Relaxed structures: CuBr

In CuBr, a fraction x of the Br atoms was replaced by Cl. Every composition used one cell of 8 atoms with 4 of these sites, and the atoms and the lattice relaxed.

CuBr (F-43m), relaxed in PBEsol (VASP):
{"group": "F-43m", "cell": {"a": 5.589}, "sites": [["Br", "4c", 0.25, 0.25, 0.25], ["Cu", "4a", 0, 0, 0]]}

Cu4Br3Cl (P-43m), relaxed in PBE (ABINIT):
{"group": "P-43m", "cell": {"a": 5.651}, "sites": [["Br", "3d", 0, 0, 0.5], ["Cl", "1b", 0.5, 0.5, 0.5], ["Cu", "4e", 0.2591, 0.2591, 0.2591]]}

Cu2BrCl (P-4m2), relaxed in PBEsol (VASP):
{"group": "P-4m2", "cell": {"a": 3.856, "c": 5.418}, "sites": [["Br", "1a", 0, 0, 0], ["Cl", "1c", 0.5, 0.5, 0.5], ["Cu", "2g", 0, 0.5, 0.2709]]}

Cu2BrCl (P-4m2), relaxed in PBE (ABINIT):
{"group": "P-4m2", "cell": {"a": 3.948, "c": 5.562}, "sites": [["Br", "1a", 0, 0, 0], ["Cl", "1c", 0.5, 0.5, 0.5], ["Cu", "2g", 0, 0.5, 0.2689]]}

Cu4BrCl3 (P-43m), relaxed in PBE (ABINIT):
{"group": "P-43m", "cell": {"a": 5.502}, "sites": [["Br", "1b", 0.5, 0.5, 0.5], ["Cl", "3d", 0, 0, 0.5], ["Cu", "4e", 0.2397, 0.2397, 0.2397]]}

CuCl (F-43m), relaxed in PBEsol (VASP):
{"group": "F-43m", "cell": {"a": 5.296}, "sites": [["Cl", "4c", 0.25, 0.25, 0.25], ["Cu", "4a", 0, 0, 0]]}

CuCl (F-43m), relaxed in PBE (ABINIT):
{"group": "F-43m", "cell": {"a": 5.429}, "sites": [["Cl", "4c", 0.25, 0.25, 0.25], ["Cu", "4a", 0, 0, 0]]}
